Relaxed structures: Ba2Au2SnAs

One point defect at a time was put into Ba2Au2SnAs: As vacancy; Ba vacancy; Au vacancy (next to 3 As). The perfect cell has 24 atoms. Its lattice was held, and the atoms relaxed.

A neutral As vacancy in Ba2Au2SnAs (P-6m2), 24-atom cell, relaxed in r2SCAN:
{"group": "P-6m2", "cell": {"a": 9.282, "c": 9.621}, "sites": [["As", "3j", 0.0075, 0.5037, 0], ["Au", "1b", 0, 0, 0.5], ["Au", "1c", "1/3", "2/3", 0], ["Au", "3j", 0.3665, 0.1833, 0], ["Au", "3k", 0.5002, 0.0005, 0.5], ["Ba", "2i", "2/3", "1/3", 0.2502], ["Ba", "6n", 0.1679, 0.3359, 0.2388], ["Sn", "1d", "1/3", "2/3", 0.5], ["Sn", "3k", 0.3305, 0.1653, 0.5]]}

A neutral As vacancy in Ba2Au2SnAs (P-6m2), 24-atom cell, relaxed in PBEsol:
{"group": "P-6m2", "cell": {"a": 9.2, "c": 9.413}, "sites": [["As", "3j", 0.0077, 0.5039, 0], ["Au", "1b", 0, 0, 0.5], ["Au", "1c", "1/3", "2/3", 0], ["Au", "3j", 0.3664, 0.1832, 0], ["Au", "3k", 0.5003, 0.0005, 0.5], ["Ba", "2i", "2/3", "1/3", 0.2503], ["Ba", "6n", 0.1676, 0.3353, 0.2387], ["Sn", "1d", "1/3", "2/3", 0.5], ["Sn", "3k", 0.3307, 0.1653, 0.5]]}

A neutral Ba vacancy in Ba2Au2SnAs (P-6m2), 24-atom cell, relaxed in r2SCAN:
{"group": "P3m1", "cell": {"a": 9.282, "c": 9.621}, "sites": [["As", "1b", "1/3", "2/3", 0.9986], ["As", "3d", 0.3339, 0.167, 0.9962], ["Au", "1b", "1/3", "2/3", 0.4806], ["Au", "1c", "2/3", "1/3", 0.9948], ["Au", "3d", 0.164, 0.328, 0.0015], ["Au", "3d", 0.3343, 0.1671, 0.5155], ["Ba", "1a", 0, 0, 0.7723], ["Ba", "3d", 0.5001, 0.0002, 0.7679], ["Ba", "3d", 0.5003, 0.0006, 0.2295], ["Sn", "1c", "2/3", "1/3", 0.4817], ["Sn", "3d", 0.1659, 0.3317, 0.5017]]}

A neutral Ba vacancy in Ba2Au2SnAs (P-6m2), 24-atom cell, relaxed in PBEsol:
{"group": "P3m1", "cell": {"a": 9.2, "c": 9.413}, "sites": [["As", "1b", "1/3", "2/3", 0.9988], ["As", "3d", 0.3333, 0.1667, 0.9959], ["Au", "1b", "1/3", "2/3", 0.4807], ["Au", "1c", "2/3", "1/3", 0.9964], ["Au", "3d", 0.1644, 0.3288, 0.0021], ["Au", "3d", 0.3348, 0.1674, 0.5156], ["Ba", "1a", 0, 0, 0.7721], ["Ba", "3d", 0.5, 0, 0.7677], ["Ba", "3d", 0.5002, 0.0003, 0.2296], ["Sn", "1c", "2/3", "1/3", 0.4802], ["Sn", "3d", 0.1656, 0.3312, 0.5013]]}

A neutral Au vacancy (next to 3 As) in Ba2Au2SnAs (P-6m2), 24-atom cell, relaxed in r2SCAN:
{"group": "P-6m2", "cell": {"a": 9.282, "c": 9.621}, "sites": [["As", "1e", "2/3", "1/3", 0], ["As", "3j", 0.1676, 0.3353, 0], ["Au", "1f", "2/3", "1/3", 0.5], ["Au", "3j", 0.0052, 0.5026, 0], ["Au", "3k", 0.167, 0.3341, 0.5], ["Ba", "2h", "1/3", "2/3", 0.2304], ["Ba", "6n", 0.3267, 0.1634, 0.2255], ["Sn", "1b", 0, 0, 0.5], ["Sn", "3k", 0.501, 0.002, 0.5]]}

A neutral Au vacancy (next to 3 As) in Ba2Au2SnAs (P-6m2), 24-atom cell, relaxed in PBEsol:
{"group": "P-6m2", "cell": {"a": 9.2, "c": 9.413}, "sites": [["As", "1e", "2/3", "1/3", 0], ["As", "3j", 0.1677, 0.3354, 0], ["Au", "1f", "2/3", "1/3", 0.5], ["Au", "3j", 0.0041, 0.5021, 0], ["Au", "3k", 0.167, 0.3339, 0.5], ["Ba", "2h", "1/3", "2/3", 0.2311], ["Ba", "6n", 0.3263, 0.1632, 0.226], ["Sn", "1b", 0, 0, 0.5], ["Sn", "3k", 0.501, 0.0019, 0.5]]}
